Relaxed structures: In5AlSb6

In In5AlSb6, one Sb atom in 12 (site 2 of 4) was replaced by Si or Sn. All runs used one cell of 24 atoms, in which the atoms and the lattice relaxed.

Si substituting for Sb (site 2 of 4) in In5AlSb6 (Pmm2), 1 in 12, relaxed in PBEsol:
{"group": "Amm2", "cell": {"a": 13.518, "b": 9.04, "c": 12.898}, "sites": [["Al", "4d", 0, 0.2343, 0.7415], ["In", "2b", 0.5, 0, 0], ["In", "2b", 0.5, 0, 0.5008], ["In", "4c", 0.1449, 0, 0.5085], ["In", "4c", 0.1576, 0, 0.9976], ["In", "8f", 0.327, 0.2491, 0.7505], ["Sb", "2a", 0, 0, 0.1406], ["Sb", "4c", 0.3264, 0, 0.6208], ["Sb", "4c", 0.329, 0, 0.1224], ["Sb", "4e", 0.5, 0.2498, 0.3722], ["Sb", "8f", 0.1544, 0.246, 0.3725], ["Si", "2a", 0, 0, 0.6406]]}

Sn substituting for Sb (site 2 of 4) in In5AlSb6 (Pmm2), 1 in 12, relaxed in PBEsol:
{"group": "Amm2", "cell": {"a": 13.586, "b": 9.122, "c": 13.003}, "sites": [["Al", "4d", 0, 0.2497, 0.7497], ["In", "2b", 0.5, 0, 0.4979], ["In", "2b", 0.5, 0, 0.9991], ["In", "4c", 0.1553, 0, 0.5032], ["In", "4c", 0.1595, 0, 0.9983], ["In", "8f", 0.3289, 0.2493, 0.7488], ["Sb", "2a", 0, 0, 0.1382], ["Sb", "4c", 0.3302, 0, 0.1223], ["Sb", "4c", 0.3305, 0, 0.6218], ["Sb", "4e", 0.5, 0.2498, 0.8721], ["Sb", "8f", 0.1585, 0.247, 0.3729], ["Sn", "2a", 0, 0, 0.6432]]}
